Relaxed structures: La2BiAlO6

In La2BiAlO6, every Al atom was replaced by Fe or In. Each began in the structure of La2BiAlO6, and the atoms and the lattice relaxed within its symmetry.

La2BiAlO6 (P-6m2), unstable to distortion according to a learned potential, relaxed in PBE (VASP):
{"group": "P-6m2", "cell": {"a": 3.9, "c": 12.199}, "sites": [["Al", "1f", "2/3", "1/3", 0.5], ["Bi", "1c", "1/3", "2/3", 0], ["La", "2g", 0, 0, 0.2772], ["O", "1a", 0, 0, 0], ["O", "1b", 0, 0, 0.5], ["O", "2h", "1/3", "2/3", 0.1931], ["O", "2i", "2/3", "1/3", 0.3568]]}

La2BiAlO6 (P-6m2), unstable to distortion according to a learned potential, relaxed in RPBE (SIESTA):
{"group": "P-6m2", "cell": {"a": 3.967, "c": 12.269}, "sites": [["Al", "1f", "2/3", "1/3", 0.5], ["Bi", "1c", "1/3", "2/3", 0], ["La", "2g", 0, 0, 0.2781], ["O", "1a", 0, 0, 0], ["O", "1b", 0, 0, 0.5], ["O", "2h", "1/3", "2/3", 0.1947], ["O", "2i", "2/3", "1/3", 0.3564]]}

La2BiFeO6 (P-6m2), spin-polarized, unstable to distortion according to a learned potential, relaxed in RPBE (SIESTA):
{"group": "P-6m2", "cell": {"a": 4.002, "c": 12.291}, "sites": [["Bi", "1c", "1/3", "2/3", 0], ["Fe", "1f", "2/3", "1/3", 0.5], ["La", "2g", 0, 0, 0.2756], ["O", "1a", 0, 0, 0], ["O", "1b", 0, 0, 0.5], ["O", "2h", "1/3", "2/3", 0.1938], ["O", "2i", "2/3", "1/3", 0.3494]]}

La2BiInO6 (P-6m2), unstable to distortion according to a learned potential, relaxed in RPBE (SIESTA):
{"group": "P-6m2", "cell": {"a": 3.99, "c": 12.946}, "sites": [["Bi", "1c", "1/3", "2/3", 0], ["In", "1f", "2/3", "1/3", 0.5], ["La", "2g", 0, 0, 0.2628], ["O", "1a", 0, 0, 0], ["O", "1b", 0, 0, 0.5], ["O", "2h", "1/3", "2/3", 0.1841], ["O", "2i", "2/3", "1/3", 0.3366]]}
